Relaxed structures: Pb6Se5Te

Films of Pb6Se5Te with (010) faces were cut to different thicknesses. Each has the bulk's composition, and bare surfaces. Indices refer to the conventional cell of the ordered crystal (C2/m). On the cubic axes of the simpler crystal in which Se and Te aren't told apart, (010) is of the type {110}. The in-plane lattice was held at the bulk's, and all atoms relaxed.

The (010) surface of Pb6Se5Te (C2/m), 6.5 Å film, relaxed in r2SCAN:
12
Lattice="7.6419 0.0005 0 -2.5534 7.1996 0 0 0 17.4952" pbc="T T F"
Pb 5.051 1.698 6.613
Pb 0.037 5.502 6.613
Se 0 0 6.663
Se 2.544 3.6 6.66
Se 3.821 0 8.748
Pb 1.317 1.797 8.748
Te -1.277 3.6 8.748
Pb 3.772 5.403 8.748
Se 0 0 10.832
Se 2.544 3.6 10.835
Pb 5.051 1.698 10.882
Pb 0.037 5.502 10.882

The (010) surface of Pb6Se5Te (C2/m), 6.5 Å film, relaxed in PBEsol:
12
Lattice="7.5469 -0.0002 0 -2.5224 7.1147 0 0 0 17.4952" pbc="T T F"
Pb 4.968 1.688 6.629
Pb 0.056 5.427 6.629
Se 0 0 6.686
Se 2.512 3.557 6.685
Se 3.773 0 8.748
Pb 1.291 1.757 8.748
Te -1.261 3.557 8.748
Pb 3.734 5.358 8.748
Se 0 0 10.809
Se 2.512 3.557 10.81
Pb 4.968 1.688 10.867
Pb 0.056 5.427 10.867

The (010) surface of Pb6Se5Te (C2/m), 13.1 Å film, relaxed in r2SCAN:
24
Lattice="7.6419 0.0005 0 -2.5534 7.1996 0 0 0 24.0338" pbc="T T F"
Se 0 0 6.505
Pb 5.049 1.721 6.484
Se 2.544 3.6 6.505
Pb 0.039 5.479 6.484
Se 3.821 0 8.401
Pb 1.334 1.765 8.37
Pb 3.754 5.435 8.37
Te -1.277 3.6 8.477
Se 0 0 11.045
Se 2.544 3.6 10.982
Pb 5.083 1.788 11.123
Pb 0.006 5.412 11.123
Pb 1.283 1.812 12.911
Pb 3.806 5.388 12.911
Se -1.277 3.6 12.989
Se 3.821 0 13.052
Te 0 0 15.557
Se 2.544 3.6 15.632
Pb 5.031 1.835 15.663
Pb 0.058 5.365 15.663
Se 3.821 0 17.529
Pb 1.316 1.879 17.55
Se -1.277 3.6 17.529
Pb 3.772 5.321 17.55

The (010) surface of Pb6Se5Te (C2/m), 13.1 Å film, relaxed in PBEsol:
24
Lattice="7.5469 -0.0002 0 -2.5224 7.1147 0 0 0 24.0338" pbc="T T F"
Se 0 0 6.584
Se 2.512 3.557 6.59
Pb 4.97 1.686 6.659
Pb 0.054 5.429 6.659
Pb 1.311 1.742 8.471
Pb 3.713 5.373 8.471
Se 3.773 0 8.625
Te -1.261 3.557 8.632
Se 2.512 3.557 10.929
Se 0 0 10.988
Pb 5.017 1.757 11.153
Pb 0.007 5.358 11.153
Pb 1.268 1.8 12.881
Pb 3.756 5.314 12.881
Se -1.261 3.557 13.046
Se 3.773 0 13.105
Te 0 0 15.402
Se 2.512 3.557 15.409
Pb 4.975 1.816 15.563
Pb 0.05 5.299 15.563
Se 3.773 0 17.444
Pb 1.316 1.872 17.375
Pb 3.709 5.243 17.375
Se -1.261 3.557 17.45

The (010) surface of Pb6Se5Te (C2/m), 19.6 Å film, relaxed in r2SCAN:
36
Lattice="7.6419 0.0005 0 -2.5534 7.1996 0 0 0 30.5724" pbc="T T F"
Se 0 0 6.497
Pb 5.044 1.71 6.516
Se 2.544 3.6 6.494
Pb 0.045 5.49 6.516
Pb 1.332 1.771 8.403
Pb 3.756 5.429 8.403
Se 3.821 0 8.474
Te -1.277 3.6 8.522
Se 0 0 10.931
Se 2.544 3.6 10.863
Pb 5.1 1.776 11.024
Pb -0.012 5.425 11.024
Pb 1.29 1.835 12.945
Pb 3.799 5.365 12.945
Se -1.277 3.6 13.008
Se 3.821 0 13.103
Te 0 0 15.286
Pb 4.997 1.849 15.286
Se 2.544 3.6 15.286
Pb 0.091 5.351 15.286
Se 3.821 0 17.47
Pb 1.29 1.835 17.628
Se -1.277 3.6 17.565
Pb 3.799 5.365 17.628
Pb 5.1 1.776 19.548
Pb -0.012 5.425 19.548
Se 0 0 19.642
Se 2.544 3.6 19.709
Se 3.821 0 22.098
Te -1.277 3.6 22.051
Pb 1.332 1.771 22.17
Pb 3.756 5.429 22.17
Se 0 0 24.076
Pb 5.044 1.71 24.056
Se 2.544 3.6 24.078
Pb 0.045 5.49 24.056

The (010) surface of Pb6Se5Te (C2/m), 19.6 Å film, relaxed in PBEsol:
36
Lattice="7.5469 -0.0002 0 -2.5224 7.1147 0 0 0 30.5724" pbc="T T F"
Se 0 0 6.615
Se 2.512 3.557 6.617
Pb 4.964 1.679 6.678
Pb 0.06 5.435 6.678
Pb 1.309 1.745 8.537
Pb 3.716 5.37 8.537
Se 3.773 0 8.676
Te -1.261 3.557 8.66
Se 2.512 3.557 10.9
Se 0 0 10.967
Pb 5.025 1.743 11.079
Pb 0 5.372 11.079
Pb 1.278 1.818 12.985
Pb 3.746 5.296 12.985
Se 3.773 0 13.15
Se -1.261 3.557 13.068
Te 0 0 15.286
Pb 4.956 1.841 15.286
Se 2.512 3.557 15.286
Pb 0.069 5.274 15.286
Se 3.773 0 17.422
Se -1.261 3.557 17.504
Pb 1.278 1.818 17.588
Pb 3.746 5.296 17.588
Pb 5.025 1.743 19.493
Pb 0 5.372 19.493
Se 0 0 19.606
Se 2.512 3.557 19.673
Se 3.773 0 21.896
Te -1.261 3.557 21.912
Pb 1.309 1.745 22.035
Pb 3.716 5.37 22.035
Pb 4.964 1.679 23.894
Pb 0.06 5.435 23.894
Se 0 0 23.957
Se 2.512 3.557 23.955
